Relaxed structures: LaAlSiO

Hydrostatic pressure was applied to LaAlSiO. The atoms and the lattice relaxed at each pressure.

LaAlSiO (P63mc), relaxed in HSE06 (VASP):
{"group": "P6_3mc", "cell": {"a": 4.115, "c": 10.715}, "sites": [["Al", "2a", 0, 0, 0.2341], ["La", "2b", "1/3", "2/3", 0.0005], ["O", "2a", 0, 0, 0.0642], ["Si", "2b", "1/3", "2/3", 0.3031]]}

LaAlSiO (P63mc), relaxed in PBEsol (VASP):
{"group": "P6_3mc", "cell": {"a": 4.1, "c": 10.607}, "sites": [["Al", "2a", 0, 0, 0.2347], ["La", "2b", "1/3", "2/3", 0], ["O", "2a", 0, 0, 0.0621], ["Si", "2b", "1/3", "2/3", 0.305]]}

LaAlSiO (P63mc), relaxed in r2SCAN (VASP):
{"group": "P6_3mc", "cell": {"a": 4.122, "c": 10.748}, "sites": [["Al", "2a", 0, 0, 0.234], ["La", "2b", "1/3", "2/3", 0.9999], ["O", "2a", 0, 0, 0.0648], ["Si", "2b", "1/3", "2/3", 0.3031]]}

LaAlSiO (P63mc), at 2.5 GPa, relaxed in HSE06 (VASP):
{"group": "P6_3mc", "cell": {"a": 4.085, "c": 10.603}, "sites": [["Al", "2a", 0, 0, 0.2346], ["La", "2b", "1/3", "2/3", 0.0001], ["O", "2a", 0, 0, 0.0636], ["Si", "2b", "1/3", "2/3", 0.3036]]}

LaAlSiO (P63mc), at 2.5 GPa, relaxed in PBEsol (VASP):
{"group": "P6_3mc", "cell": {"a": 4.071, "c": 10.488}, "sites": [["Al", "2a", 0, 0, 0.2353], ["La", "2b", "1/3", "2/3", 0.9996], ["O", "2a", 0, 0, 0.0615], ["Si", "2b", "1/3", "2/3", 0.3055]]}

LaAlSiO (P63mc), at 2.5 GPa, relaxed in r2SCAN (VASP):
{"group": "P6_3mc", "cell": {"a": 4.091, "c": 10.636}, "sites": [["Al", "2a", 0, 0, 0.2346], ["La", "2b", "1/3", "2/3", 0.9995], ["O", "2a", 0, 0, 0.0642], ["Si", "2b", "1/3", "2/3", 0.3036]]}

LaAlSiO (P63mc), at 5 GPa, relaxed in HSE06 (VASP):
{"group": "P6_3mc", "cell": {"a": 4.058, "c": 10.501}, "sites": [["Al", "2a", 0, 0, 0.2351], ["La", "2b", "1/3", "2/3", 0.9997], ["O", "2a", 0, 0, 0.063], ["Si", "2b", "1/3", "2/3", 0.304]]}

LaAlSiO (P63mc), at 5 GPa, relaxed in PBEsol (VASP):
{"group": "P6_3mc", "cell": {"a": 4.045, "c": 10.379}, "sites": [["Al", "2a", 0, 0, 0.2358], ["La", "2b", "1/3", "2/3", 0.9993], ["O", "2a", 0, 0, 0.0608], ["Si", "2b", "1/3", "2/3", 0.3059]]}

LaAlSiO (P63mc), at 5 GPa, relaxed in r2SCAN (VASP):
{"group": "P6_3mc", "cell": {"a": 4.064, "c": 10.533}, "sites": [["Al", "2a", 0, 0, 0.235], ["La", "2b", "1/3", "2/3", 0.9992], ["O", "2a", 0, 0, 0.0636], ["Si", "2b", "1/3", "2/3", 0.304]]}

LaAlSiO (P63mc), at 7.5 GPa, relaxed in HSE06 (VASP):
{"group": "P6_3mc", "cell": {"a": 4.034, "c": 10.403}, "sites": [["Al", "2a", 0, 0, 0.2356], ["La", "2b", "1/3", "2/3", 0.9994], ["O", "2a", 0, 0, 0.0624], ["Si", "2b", "1/3", "2/3", 0.3044]]}

LaAlSiO (P63mc), at 7.5 GPa, relaxed in PBEsol (VASP):
{"group": "P6_3mc", "cell": {"a": 4.022, "c": 10.278}, "sites": [["Al", "2a", 0, 0, 0.2363], ["La", "2b", "1/3", "2/3", 0.999], ["O", "2a", 0, 0, 0.0602], ["Si", "2b", "1/3", "2/3", 0.3063]]}

LaAlSiO (P63mc), at 7.5 GPa, relaxed in r2SCAN (VASP):
{"group": "P6_3mc", "cell": {"a": 4.039, "c": 10.437}, "sites": [["Al", "2a", 0, 0, 0.2355], ["La", "2b", "1/3", "2/3", 0.9989], ["O", "2a", 0, 0, 0.0631], ["Si", "2b", "1/3", "2/3", 0.3043]]}
